Relaxed structures: Mg2Zn3Al2

The outermost plane of Mg on both faces of a (010) film of Mg2Zn3Al2 was replaced by Ag, Cd or Hg. The film has 35 atoms in its cell. They relaxed, at the in-plane lattice that an earlier step gave it.

A (010) film of Mg2Zn3Al2, about 10 Å thick (on the ordered crystal's own axes), relaxed in PBEsol:
35
Lattice="6.3099 0.0491 0 -1.3874 9.043 0 0 0 21.1338" pbc="T T F"
Mg 4.664 0.628 6.207
Mg 0.258 8.465 6.207
Al 3.159 3.261 6.434
Zn -0.694 4.521 6.449
Al 1.763 5.831 6.434
Zn 0.668 2.104 6.572
Zn 4.255 6.988 6.572
Al 2.547 1.313 8.39
Al 2.376 7.779 8.39
Zn 0 0 8.468
Zn 4.994 2.531 8.502
Zn -0.071 6.561 8.502
Mg 1.1 3.936 8.574
Mg 3.823 5.156 8.574
Mg 4.562 0.571 10.567
Zn 0.609 1.995 10.567
Al 3.132 3.073 10.567
Zn -0.694 4.521 10.567
Al 1.79 6.019 10.567
Zn 4.314 7.097 10.567
Mg 0.36 8.521 10.567
Zn 4.994 2.531 12.632
Mg 1.1 3.936 12.56
Mg 3.823 5.156 12.56
Zn -0.071 6.561 12.632
Zn 0 0 12.666
Al 2.547 1.313 12.744
Al 2.376 7.779 12.744
Zn 0.668 2.104 14.561
Zn 4.255 6.988 14.561
Al 3.159 3.261 14.7
Zn -0.694 4.521 14.685
Al 1.763 5.831 14.7
Mg 4.664 0.628 14.927
Mg 0.258 8.465 14.927

A (010) film of Mg2Zn3Al2, about 10 Å thick (on the ordered crystal's own axes), relaxed in r2SCAN:
35
Lattice="6.3099 0.0491 0 -1.3874 9.043 0 0 0 21.1338" pbc="T T F"
Mg 4.672 0.643 6.229
Mg 0.25 8.449 6.229
Al 3.155 3.265 6.439
Al 1.768 5.827 6.439
Zn -0.694 4.521 6.472
Zn 0.691 2.087 6.581
Zn 4.232 7.005 6.581
Al 2.564 1.315 8.391
Al 2.359 7.777 8.391
Zn 0 0 8.481
Zn 4.987 2.55 8.503
Zn -0.064 6.542 8.503
Mg 1.109 3.926 8.575
Mg 3.813 5.166 8.575
Mg 4.551 0.583 10.567
Zn 0.624 1.98 10.567
Al 3.129 3.087 10.567
Zn -0.694 4.521 10.567
Al 1.794 6.006 10.567
Zn 4.299 7.112 10.567
Mg 0.371 8.509 10.567
Zn 4.987 2.55 12.631
Mg 1.109 3.926 12.558
Mg 3.813 5.166 12.558
Zn -0.064 6.542 12.631
Zn 0 0 12.653
Al 2.564 1.315 12.743
Al 2.359 7.777 12.743
Zn 0.691 2.087 14.553
Zn 4.232 7.005 14.553
Al 3.155 3.265 14.695
Zn -0.694 4.521 14.661
Al 1.768 5.827 14.695
Mg 4.672 0.643 14.905
Mg 0.25 8.449 14.905

A (010) film of Mg2Zn3Al2, about 10 Å thick (on the ordered crystal's own axes), with Ag for the outermost Mg, relaxed in PBEsol:
35
Lattice="6.3099 0.0491 0 -1.3874 9.043 0 0 0 21.72" pbc="T T F"
Al 3.136 3.172 6.743
Zn -0.694 4.521 6.706
Al 1.787 5.92 6.743
Zn 0.528 1.943 6.923
Zn 4.394 7.149 6.923
Ag 4.442 0.713 6.972
Ag 0.481 8.38 6.972
Al 2.483 1.329 8.743
Al 2.439 7.763 8.743
Zn 0 0 8.791
Mg 1.09 3.921 8.776
Mg 3.833 5.171 8.776
Zn 4.962 2.595 8.913
Zn -0.04 6.497 8.913
Mg 4.519 0.6 10.86
Zn 0.577 1.999 10.86
Al 3.074 3.159 10.86
Zn -0.694 4.521 10.86
Al 1.849 5.933 10.86
Zn 4.345 7.093 10.86
Mg 0.404 8.492 10.86
Zn 4.962 2.595 12.807
Zn -0.04 6.497 12.807
Zn 0 0 12.929
Mg 1.09 3.921 12.944
Mg 3.833 5.171 12.944
Al 2.483 1.329 12.977
Al 2.439 7.763 12.977
Ag 4.442 0.713 14.748
Ag 0.481 8.38 14.748
Zn 0.528 1.943 14.797
Zn 4.394 7.149 14.797
Al 3.136 3.172 14.977
Zn -0.694 4.521 15.014
Al 1.787 5.92 14.977

A (010) film of Mg2Zn3Al2, about 10 Å thick (on the ordered crystal's own axes), with Ag for the outermost Mg, relaxed in r2SCAN:
35
Lattice="6.3099 0.0491 0 -1.3874 9.043 0 0 0 21.72" pbc="T T F"
Al 3.109 3.196 6.746
Zn -0.694 4.521 6.735
Al 1.813 5.896 6.746
Ag 4.461 0.719 6.924
Zn 0.561 1.961 6.926
Zn 4.362 7.131 6.926
Ag 0.461 8.373 6.924
Al 2.511 1.328 8.736
Al 2.411 7.764 8.736
Zn 0 0 8.777
Mg 1.097 3.919 8.797
Mg 3.825 5.173 8.797
Zn 4.961 2.601 8.899
Zn -0.038 6.491 8.899
Mg 4.52 0.604 10.86
Zn 0.595 1.986 10.86
Al 3.079 3.15 10.86
Zn -0.694 4.521 10.86
Al 1.844 5.942 10.86
Zn 4.327 7.106 10.86
Mg 0.403 8.488 10.86
Zn 4.961 2.601 12.821
Zn -0.038 6.491 12.821
Zn 0 0 12.943
Mg 1.097 3.919 12.923
Mg 3.825 5.173 12.923
Al 2.511 1.328 12.984
Al 2.411 7.764 12.984
Ag 4.461 0.719 14.796
Zn 0.561 1.961 14.794
Zn 4.362 7.131 14.794
Ag 0.461 8.373 14.796
Al 3.109 3.196 14.974
Zn -0.694 4.521 14.985
Al 1.813 5.896 14.974

A (010) film of Mg2Zn3Al2, about 10 Å thick (on the ordered crystal's own axes), with Cd for the outermost Mg, relaxed in PBEsol:
35
Lattice="6.3099 0.0491 0 -1.3874 9.043 0 0 0 21.72" pbc="T T F"
Cd 4.528 0.644 6.44
Cd 0.395 8.448 6.44
Al 3.151 3.227 6.725
Zn -0.694 4.521 6.743
Al 1.772 5.865 6.725
Zn 0.615 2.027 6.855
Zn 4.308 7.065 6.855
Zn 0 0 8.728
Al 2.529 1.32 8.723
Al 2.393 7.772 8.723
Zn 4.99 2.53 8.822
Mg 1.09 3.932 8.822
Mg 3.833 5.16 8.822
Zn -0.068 6.562 8.822
Mg 4.568 0.584 10.86
Zn 0.612 2.012 10.86
Al 3.131 3.106 10.86
Zn -0.694 4.521 10.86
Al 1.792 5.986 10.86
Zn 4.311 7.081 10.86
Mg 0.354 8.508 10.86
Zn 4.99 2.53 12.898
Mg 1.09 3.932 12.898
Mg 3.833 5.16 12.898
Zn -0.068 6.562 12.898
Zn 0 0 12.992
Al 2.529 1.32 12.997
Al 2.393 7.772 12.997
Zn 0.615 2.027 14.865
Zn 4.308 7.065 14.865
Al 3.151 3.227 14.995
Zn -0.694 4.521 14.977
Al 1.772 5.865 14.995
Cd 4.528 0.644 15.28
Cd 0.395 8.448 15.28

A (010) film of Mg2Zn3Al2, about 10 Å thick (on the ordered crystal's own axes), with Cd for the outermost Mg, relaxed in r2SCAN:
35
Lattice="6.3099 0.0491 0 -1.3874 9.043 0 0 0 21.72" pbc="T T F"
Cd 4.522 0.669 6.388
Cd 0.4 8.423 6.388
Al 3.131 3.245 6.744
Al 1.792 5.847 6.744
Zn -0.694 4.521 6.786
Zn 0.636 2.012 6.877
Zn 4.287 7.08 6.877
Zn 0 0 8.715
Al 2.549 1.32 8.722
Al 2.374 7.772 8.722
Zn 4.988 2.541 8.812
Mg 1.099 3.926 8.841
Mg 3.823 5.166 8.841
Zn -0.065 6.551 8.812
Mg 4.568 0.586 10.86
Zn 0.625 2 10.86
Al 3.131 3.096 10.86
Zn -0.694 4.521 10.86
Al 1.791 5.996 10.86
Zn 4.298 7.092 10.86
Mg 0.354 8.506 10.86
Zn 4.988 2.541 12.908
Mg 1.099 3.926 12.879
Mg 3.823 5.166 12.879
Zn -0.065 6.551 12.908
Zn 0 0 13.005
Al 2.549 1.32 12.998
Al 2.374 7.772 12.998
Zn 0.636 2.012 14.843
Zn 4.287 7.08 14.843
Zn -0.694 4.521 14.934
Al 3.131 3.245 14.976
Al 1.792 5.847 14.976
Cd 4.522 0.669 15.332
Cd 0.4 8.423 15.332

A (010) film of Mg2Zn3Al2, about 10 Å thick (on the ordered crystal's own axes), with Hg for the outermost Mg, relaxed in PBEsol:
35
Lattice="6.3099 0.0491 0 -1.3874 9.043 0 0 0 21.72" pbc="T T F"
Hg 4.505 0.73 6.37
Hg 0.417 8.362 6.37
Al 3.147 3.235 6.727
Al 1.775 5.857 6.727
Zn -0.694 4.521 6.758
Zn 0.628 1.967 6.857
Zn 4.294 7.125 6.857
Zn 0 0 8.733
Al 2.54 1.315 8.725
Al 2.382 7.777 8.725
Mg 1.095 3.923 8.812
Mg 3.827 5.169 8.812
Zn 4.998 2.549 8.859
Zn -0.076 6.543 8.859
Mg 4.568 0.589 10.86
Zn 0.623 2.011 10.86
Al 3.125 3.112 10.86
Zn -0.694 4.521 10.86
Al 1.797 5.98 10.86
Zn 4.299 7.081 10.86
Mg 0.355 8.503 10.86
Zn 4.998 2.549 12.861
Mg 1.095 3.923 12.908
Mg 3.827 5.169 12.908
Zn -0.076 6.543 12.861
Zn 0 0 12.987
Al 2.54 1.315 12.995
Al 2.382 7.777 12.995
Zn 0.628 1.967 14.863
Zn 4.294 7.125 14.863
Al 3.147 3.235 14.993
Zn -0.694 4.521 14.962
Al 1.775 5.857 14.993
Hg 4.505 0.73 15.35
Hg 0.417 8.362 15.35

A (010) film of Mg2Zn3Al2, about 10 Å thick (on the ordered crystal's own axes), with Hg for the outermost Mg, relaxed in r2SCAN:
35
Lattice="6.3099 0.0491 0 -1.3874 9.043 0 0 0 21.72" pbc="T T F"
Hg 4.512 0.797 6.162
Hg 0.41 8.295 6.162
Al 3.141 3.25 6.742
Al 1.782 5.842 6.742
Zn -0.694 4.521 6.805
Zn 0.69 1.904 6.885
Zn 4.233 7.188 6.885
Zn 0 0 8.71
Al 2.589 1.323 8.753
Zn 5.01 2.554 8.833
Mg 1.108 3.912 8.822
Mg 3.814 5.18 8.822
Zn -0.088 6.538 8.833
Al 2.334 7.769 8.753
Mg 4.583 0.611 10.86
Zn 0.668 1.996 10.86
Al 3.144 3.139 10.86
Zn -0.694 4.521 10.86
Al 1.779 5.953 10.86
Zn 4.255 7.096 10.86
Mg 0.34 8.481 10.86
Zn 5.01 2.554 12.887
Mg 1.108 3.912 12.898
Mg 3.814 5.18 12.898
Zn -0.088 6.538 12.887
Zn 0 0 13.01
Al 2.589 1.323 12.967
Al 2.334 7.769 12.967
Zn 0.69 1.904 14.835
Zn 4.233 7.188 14.835
Zn -0.694 4.521 14.915
Al 3.141 3.25 14.978
Al 1.782 5.842 14.978
Hg 4.512 0.797 15.558
Hg 0.41 8.295 15.558
